Relaxed structures: Pt5InP

One point defect at a time was put into Pt5InP: Pt vacancy (12-fold site); O interstitial. The perfect cell has 28 atoms. Its lattice was held, and the atoms relaxed.

A neutral Pt vacancy (12-fold site) in Pt5InP (P4/mmm), 28-atom cell, relaxed in PBEsol (VASP):
{"group": "I4/mmm", "cell": {"a": 7.894, "c": 13.954}, "sites": [["In", "8h", 0.2395, 0.2395, 0], ["P", "4d", 0, 0.5, 0.25], ["P", "4e", 0, 0, 0.2473], ["Pt", "2b", 0, 0, 0.5], ["Pt", "4c", 0, 0.5, 0], ["Pt", "16n", 0, 0.2489, 0.3523], ["Pt", "16n", 0, 0.2509, 0.1486]]}

A neutral O interstitial in Pt5InP (P4/mmm), 28-atom cell, relaxed in PBEsol (VASP):
{"group": "Fmm2", "cell": {"a": 11.164, "b": 13.954, "c": 11.164}, "sites": [["In", "8b", 0.25, 0.25, 0.2549], ["In", "8c", 0, 0.2486, 0.0015], ["O", "4a", 0, 0, 0.6587], ["P", "4a", 0, 0, 0.2544], ["P", "4a", 0, 0, 0.8034], ["P", "8d", 0.2443, 0, 0.5105], ["Pt", "8b", 0.25, 0.25, 0.4989], ["Pt", "8c", 0, 0.249, 0.2543], ["Pt", "16e", 0.1216, 0.1007, 0.1289], ["Pt", "16e", 0.1239, 0.1001, 0.379], ["Pt", "16e", 0.1312, 0.1038, 0.8797], ["Pt", "16e", 0.1353, 0.1157, 0.6263]]}
